Relaxed structures: ZrNbN2

A uniaxial stress strained ZrNbN2 along [11-20]. Positive strain is tensile. The atoms and the rest of the lattice relaxed, so that the only stress is the imposed one.

ZrNbN2 (P-6m2), +1.5% uniaxial strain along [11-20], relaxed in PBE:
{"group": "Amm2", "cell": {"a": 5.557, "b": 3.116, "c": 5.294}, "sites": [["N", "4c", 0.2396, 0, 0.9998], ["Nb", "2a", 0, 0, 0.6664], ["Zr", "2b", 0.5, 0, 0.3339]]}

ZrNbN2 (P-6m2), +3% uniaxial strain along [11-20], relaxed in PBE:
{"group": "Amm2", "cell": {"a": 5.543, "b": 3.162, "c": 5.272}, "sites": [["N", "4c", 0.2398, 0, 0.9996], ["Nb", "2a", 0, 0, 0.6664], ["Zr", "2b", 0.5, 0, 0.3343]]}

ZrNbN2 (P-6m2), +4.5% uniaxial strain along [11-20], relaxed in PBE:
{"group": "Amm2", "cell": {"a": 5.529, "b": 3.208, "c": 5.251}, "sites": [["N", "4c", 0.2401, 0, 0.9994], ["Nb", "2a", 0, 0, 0.6666], ["Zr", "2b", 0.5, 0, 0.3345]]}

ZrNbN2 (P-6m2), +4.5% uniaxial strain along [11-20], other dimensions held, relaxed in PBE:
{"group": "Amm2", "cell": {"a": 5.571, "b": 3.208, "c": 5.318}, "sites": [["N", "4c", 0.2397, 0, 0.9996], ["Nb", "2a", 0, 0, 0.6674], ["Zr", "2b", 0.5, 0, 0.3333]]}
